Relaxed structures: InAlS2

One point defect at a time was put into InAlS2: Al vacancy; S vacancy (3-fold site); Al-on-In antisite. The perfect cell has 32 atoms. Its lattice was held, and the atoms relaxed.

InAlS2 (Pnma), relaxed in rVV10 (our DFT code):
{"group": "Pnma", "cell": {"a": 7.962, "b": 3.752, "c": 13.227}, "sites": [["Al", "4c", 0.0013, 0.75, 0.5975], ["In", "4c", 0.0542, 0.75, 0.139], ["S", "4c", 0.1407, 0.75, 0.7386], ["S", "4c", 0.1579, 0.75, 0.4458]]}

InAlS2 (Pnma), relaxed in LDA (CP2K):
{"group": "Pnma", "cell": {"a": 7.6, "b": 3.65, "c": 12.726}, "sites": [["Al", "4c", 0.0002, 0.25, 0.4003], ["In", "4c", 0.0561, 0.75, 0.1369], ["S", "4c", 0.1455, 0.75, 0.745], ["S", "4c", 0.1646, 0.75, 0.4463]]}

A neutral Al vacancy in InAlS2 (Pnma), 32-atom cell, spin-polarized, relaxed in r2SCAN+rVV10 (our DFT code):
31
Lattice="0 -7.4091 0 7.8879 0 0 0 3.7045 12.9977" pbc="T T T"
S 2.677 -4.647 0.862
S 2.677 -0.909 0.862
Al 3.814 -2.778 1.32
In 7.726 -4.602 1.538
In 7.726 -0.955 1.538
S 5.065 -6.483 3.099
S 4.931 -2.778 3.212
S 0.977 -2.778 3.311
S 0.784 0.926 3.311
In 3.318 -4.723 4.218
In 3.318 -0.834 4.218
Al 6.787 0.926 4.489
Al 7.734 -2.778 5.178
S 6.506 -4.607 5.846
S 6.506 -0.95 5.846
S 1.279 -2.778 7.031
S 1.417 0.926 7.322
Al 0.116 -4.703 7.594
Al 0.116 -0.854 7.594
In 4.232 0.926 8.262
S 6.911 -4.599 9.521
S 6.911 -0.958 9.521
In 5.071 -2.778 9.676
S 3.151 -4.522 9.962
S 3.151 -1.035 9.962
In 0.692 -2.778 11.157
In 0.197 0.926 11.505
Al 3.952 -0.985 12.046
Al 3.952 2.837 12.046
S 5.361 -2.778 12.239
S 5.199 0.926 12.413

A neutral Al vacancy in InAlS2 (Pnma), 32-atom cell, spin-polarized, relaxed in rVV10 (our DFT code) (doubtful):
31
Lattice="0 -7.5047 0 7.9616 0 0 0 3.7523 13.2273" pbc="T T T"
S 2.621 -4.69 0.77
S 2.621 -0.938 0.77
Al 3.757 -2.814 1.302
In 7.537 -4.685 1.679
In 7.537 -0.943 1.679
S 5.174 -6.567 3.155
S 4.924 -2.814 3.192
S 0.939 -2.814 3.389
S 0.812 0.938 3.433
In 3.285 -4.786 4.333
In 3.285 -0.842 4.333
Al 6.873 0.938 4.608
Al 7.795 -2.814 5.282
S 6.557 -4.665 5.97
S 6.557 -0.964 5.97
S 1.306 -2.814 7.135
S 1.459 0.938 7.447
Al 0.138 -4.767 7.714
Al 0.138 -0.862 7.714
In 4.398 0.938 8.401
S 6.998 -4.691 9.651
S 6.998 -0.938 9.651
In 5.172 -2.814 9.846
S 3.215 -4.591 10.162
S 3.215 -1.037 10.162
In 0.815 -2.814 11.35
In 0.465 0.938 11.581
Al 4.032 -0.987 12.266
Al 4.032 2.863 12.266
S 5.449 -2.814 12.46
S 5.289 0.938 12.676

A neutral Al vacancy in InAlS2 (Pnma), 32-atom cell, spin-polarized, relaxed in LDA (CP2K) (doubtful):
31
Lattice="0 -7.2998 0 7.5999 0 0 0 3.6499 12.7255" pbc="T T T"
S 2.543 -4.578 0.89
S 2.543 -0.897 0.89
Al 3.732 -2.737 1.27
In 7.229 -4.554 1.493
In 7.229 -0.921 1.493
S 4.929 -6.387 2.985
S 4.866 -2.737 3.149
S 0.882 -2.737 3.204
S 0.772 0.912 3.234
In 3.068 -4.652 3.933
In 3.068 -0.823 3.933
Al 6.545 0.912 4.485
Al 7.346 -2.737 5.068
S 6.188 -4.554 5.833
S 6.188 -0.921 5.833
S 1.318 -2.737 6.804
S 1.516 0.912 7.007
Al 0.217 -4.643 7.46
Al 0.217 -0.832 7.46
In 4.26 0.912 8.214
S 6.755 -4.563 9.399
In 4.916 -2.737 9.419
S 6.755 -0.912 9.399
S 2.96 -4.451 9.716
S 2.96 -1.024 9.716
In 0.695 -2.737 11.004
In 0.342 0.912 11.456
Al 3.768 -0.99 11.778
Al 3.768 2.815 11.778
S 5.194 -2.737 11.981
S 5.02 0.912 12.083

A neutral S vacancy (3-fold site) in InAlS2 (Pnma), 32-atom cell, relaxed in r2SCAN+rVV10 (our DFT code):
31
Lattice="0 -7.4091 0 7.8879 0 0 0 3.7045 12.9977" pbc="T T T"
S 2.707 -4.629 0.724
S 2.707 -0.928 0.724
Al 4.067 -2.778 1.022
Al 3.976 -6.483 1.24
In 7.464 -4.623 1.775
In 7.464 -0.933 1.775
S 5.12 -2.778 2.925
S 5.034 -6.483 3.128
S 1.032 -2.778 3.352
S 1.051 0.926 3.367
In 3.54 -4.563 4.571
In 3.54 -0.994 4.571
Al 7.883 -2.778 5.25
Al 7.866 0.926 5.241
S 6.612 -4.624 5.803
S 6.612 -0.932 5.803
S 1.209 0.926 7.23
S 1.209 -2.778 7.256
Al 7.828 -4.636 7.792
Al 7.828 -0.921 7.792
In 4.316 0.926 8.29
In 4.347 -2.778 8.415
S 6.785 -0.905 9.689
S 6.785 2.757 9.689
S 2.907 -0.873 9.929
S 2.907 2.726 9.929
In 0.4 0.926 11.248
In 0.358 -2.778 11.269
Al 4.014 -0.792 11.795
Al 4.014 2.644 11.795
S 5.208 -2.778 12.283

A neutral S vacancy (3-fold site) in InAlS2 (Pnma), 32-atom cell, relaxed in rVV10 (our DFT code):
31
Lattice="0 -7.5047 0 7.9616 0 0 0 3.7523 13.2273" pbc="T T T"
S 2.709 -4.698 0.734
S 2.709 -0.93 0.734
Al 4.088 -2.814 1
Al 4.001 -6.567 1.273
In 7.515 -4.708 1.809
In 7.515 -0.921 1.809
S 5.206 -2.814 2.881
S 5.1 -6.567 3.156
S 1.061 -2.814 3.452
S 1.126 0.938 3.501
In 3.541 -4.611 4.648
In 3.541 -1.018 4.648
Al 7.951 -2.814 5.344
Al 7.951 0.938 5.349
S 6.679 -4.688 5.921
S 6.679 -0.941 5.921
S 1.231 -2.814 7.369
S 1.232 0.938 7.361
Al 7.919 -4.694 7.932
Al 7.919 -0.934 7.932
In 4.396 0.938 8.441
In 4.405 -2.814 8.553
S 6.828 -4.703 9.817
S 6.828 -0.925 9.817
S 2.901 -0.884 10.141
S 2.901 2.76 10.141
In 0.435 -2.814 11.448
In 0.392 0.938 11.449
Al 4.028 -0.822 12.01
Al 4.028 2.698 12.01
S 5.256 -2.814 12.524

A neutral S vacancy (3-fold site) in InAlS2 (Pnma), 32-atom cell, relaxed in LDA (CP2K):
31
Lattice="0 -7.2998 0 7.5999 0 0 0 3.6499 12.7255" pbc="T T T"
S 2.662 -4.536 0.604
S 2.662 -0.939 0.604
Al 4.005 -2.737 0.99
Al 3.869 -6.387 1.181
In 7.183 -4.548 1.708
In 7.183 -0.927 1.708
S 4.987 -2.737 2.927
S 4.901 -6.387 3.086
S 1.048 -2.737 3.274
S 1.062 0.912 3.276
In 3.336 -4.507 4.482
In 3.336 -0.967 4.482
Al 7.547 -2.737 5.139
Al 7.517 0.912 5.112
S 6.265 -4.555 5.693
S 6.265 -0.92 5.693
S 1.119 0.912 7.114
S 1.11 -2.737 7.17
Al 7.432 -4.578 7.689
Al 7.432 -0.897 7.689
In 4.079 0.912 8.046
In 4.138 -2.737 8.201
S 6.44 -0.876 9.618
S 6.44 2.701 9.618
S 2.743 -0.862 9.702
S 2.743 2.687 9.702
In 0.473 -2.737 11.083
In 0.472 0.912 11.105
Al 4.091 -0.732 11.423
Al 4.091 2.557 11.423
S 5.168 -2.737 12.031

A neutral Al-on-In antisite in InAlS2 (Pnma), 32-atom cell, relaxed in r2SCAN+rVV10 (our DFT code):
32
Lattice="0 -7.4091 0 7.8879 0 0 0 3.7045 12.9977" pbc="T T T"
S 2.708 -4.626 0.687
S 2.708 -0.931 0.687
Al 3.956 -6.483 1.258
Al 3.964 -2.778 1.274
In 7.492 -4.632 1.812
In 7.492 -0.924 1.812
S 5.029 -6.483 3.132
S 5.047 -2.778 3.139
S 1.087 -2.778 3.35
S 1.094 0.926 3.359
In 3.569 -4.637 4.725
In 3.569 -0.92 4.725
Al 0.028 -2.778 5.233
Al 0.023 0.926 5.233
S 6.651 -4.633 5.783
S 6.651 -0.924 5.783
S 1.238 -2.778 7.227
S 1.239 0.926 7.237
Al 7.854 -4.63 7.774
Al 7.854 -0.927 7.774
In 4.434 -2.778 8.218
Al 4.007 0.926 8.433
S 6.81 -4.619 9.662
S 6.81 -0.938 9.662
S 2.934 -0.875 9.796
S 2.934 2.727 9.796
In 0.362 -2.778 11.199
In 0.35 0.926 11.209
Al 3.954 -0.912 11.713
Al 3.954 2.764 11.713
S 5.188 -2.778 12.264
S 5.212 0.926 12.292

A neutral Al-on-In antisite in InAlS2 (Pnma), 32-atom cell, relaxed in rVV10 (our DFT code):
32
Lattice="0 -7.5047 0 7.9616 0 0 0 3.7523 13.2273" pbc="T T T"
S 2.731 -4.687 0.684
S 2.731 -0.942 0.684
Al 3.987 -6.567 1.277
Al 3.992 -2.814 1.292
In 7.531 -4.691 1.845
In 7.531 -0.937 1.845
S 5.096 -6.567 3.144
S 5.107 -2.814 3.153
S 1.119 -2.814 3.454
S 1.12 0.938 3.462
In 3.56 -4.697 4.798
In 3.56 -0.932 4.798
Al 0.018 -2.814 5.329
Al 0.007 0.938 5.328
S 6.705 -4.69 5.898
S 6.705 -0.938 5.898
S 1.249 -2.814 7.344
S 1.249 0.938 7.348
Al 7.933 -4.692 7.91
Al 7.933 -0.936 7.91
In 4.497 -2.814 8.372
Al 4.113 0.938 8.616
S 6.855 -4.682 9.795
S 6.855 -0.946 9.795
S 2.947 -0.887 10.01
S 2.947 2.764 10.01
In 0.405 -2.814 11.384
In 0.394 0.938 11.4
Al 4.001 -0.927 11.921
Al 4.001 2.803 11.921
S 5.244 -2.814 12.494
S 5.263 0.938 12.52

A neutral Al-on-In antisite in InAlS2 (Pnma), 32-atom cell, relaxed in LDA (CP2K):
32
Lattice="0 -7.2998 0 7.5999 0 0 0 3.6499 12.7255" pbc="T T T"
S 2.551 -4.559 0.65
S 2.551 -0.916 0.65
Al 3.784 -6.387 1.265
Al 3.788 -2.737 1.278
In 7.175 -4.565 1.751
In 7.175 -0.91 1.751
S 4.899 -6.387 3.111
S 4.913 -2.737 3.116
S 1.113 -2.737 3.237
S 1.122 0.912 3.243
In 3.399 -4.567 4.658
In 3.399 -0.908 4.658
Al 0.023 -2.737 5.098
Al 0.024 0.912 5.096
S 6.365 -4.567 5.668
S 6.365 -0.908 5.668
S 1.238 -2.737 7.074
S 1.25 0.912 7.078
Al 7.574 -4.565 7.638
Al 7.574 -0.91 7.638
In 4.286 -2.737 8.021
Al 3.944 0.912 8.221
S 6.488 -4.561 9.497
S 2.774 -0.865 9.548
S 6.488 -0.914 9.497
S 2.774 2.69 9.548
In 0.381 -2.737 10.984
In 0.394 0.912 10.991
Al 3.832 -0.902 11.439
Al 3.832 2.727 11.439
S 5.054 -2.737 12.036
S 5.071 0.912 12.06
